Crystal record: LuFe2GeC (Cmcm)

The starting structure is that of TbFe2SiC (Cmcm), with Si replaced by Ge, and Tb replaced by Lu.

VASP relaxed the atoms and the lattice in PBE, with PBE PAW potentials (C, Fe_pv, Ge_d, Lu_3), a 520 eV cutoff, Gaussian smearing of 0.1 eV and 7×4×3 k-points along the computed cell's own vectors. The spins are collinear and spin–orbit coupling is left out, so no moment has an orbital part. An atom's moment is the part within a sphere round it, so the atoms' moments needn't add up to the cell's. In a test, such moments on V to Ni lay typically 0.2 to 0.4 μB from measured ordered moments. In a test, a search of spin orders like the one below ended with antiparallel spins for three in four known antiferromagnets, and with parallel ones for seven in eight ferromagnets.

Computing times, on virtual CPUs of a shared server
Method | k-points | Work | Runs | Total CPU time
PBE (VASP) | 7×4×3 | 1 cell of 20 atoms, relaxed | 9 | 6.2 h
A total includes any relaxation, mostly from another method's geometry, and further runs for band edges, spin states, other properties or references, whose cells and meshes can differ.

The PBE formation energy is against the pure elements, each relaxed by the same method, and has no fitted corrections. In a test on known compounds, such values lay typically 0.05 eV per atom from measured enthalpies, and over 0.18 in one case of ten. It doesn't show whether the crystal is stable against other compounds.

The crystal is orthorhombic (Cmcm). Its 20-atom cell in fractional coordinates:
a, b, c = 3.686, 6.919, 10.527 Å; α, β, γ = 90°, 90°, 90°
C 0 0.5 0
C 0 0 0
C 0.5 0.5 0.5
C 0.5 0 0.5
Fe 0.5 0.5583 0.3371
Fe 0.5 0.4417 0.6629
Fe 0.5 0.0583 0.6629
Fe 0.5 0.9417 0.3371
Fe 0 0.5583 0.8371
Fe 0 0.4417 0.1629
Fe 0 0.0583 0.1629
Fe 0 0.9417 0.8371
Ge 0.5 0.75 0.7663
Ge 0.5 0.25 0.2337
Ge 0 0.75 0.2663
Ge 0 0.25 0.7337
Lu 0.5 0.75 0.0443
Lu 0.5 0.25 0.9557
Lu 0 0.75 0.5443
Lu 0 0.25 0.4557

Spin moments in μB, in the same order of atoms:
PBE: 0.00 0.00 0.00 0.00 0.98 −0.98 −0.98 0.98 −0.98 0.98 0.98 −0.98 0.04 −0.04 −0.04 0.04 −0.02 0.02 0.02 −0.02

Net spin moment of the 20-atom cell: PBE gives 0.00 μB
Formation energy: PBE gives −0.416 eV/atom
Volume: PBE gives 13.42 Å³ per atom

In PBE the state given has antiparallel spins that cancel, and no gap or one of under 0.1 eV. Its spins started with sizes of 3 μB on Fe. The cell was doubled to hold this order. The crystal was first relaxed from a start with parallel spins, and two other patterns of signs were then tried at that geometry. The lower lay 12 meV per atom of Fe below the first state, so it was relaxed in its turn and is the one given. The first had parallel spins, with a net moment of 3.85 μB for this cell. An order that wasn't tried may lie lower. The relaxation kept the symmetry of the atoms and their starting spins. Any distortions of under 0.02 Å were then averaged out.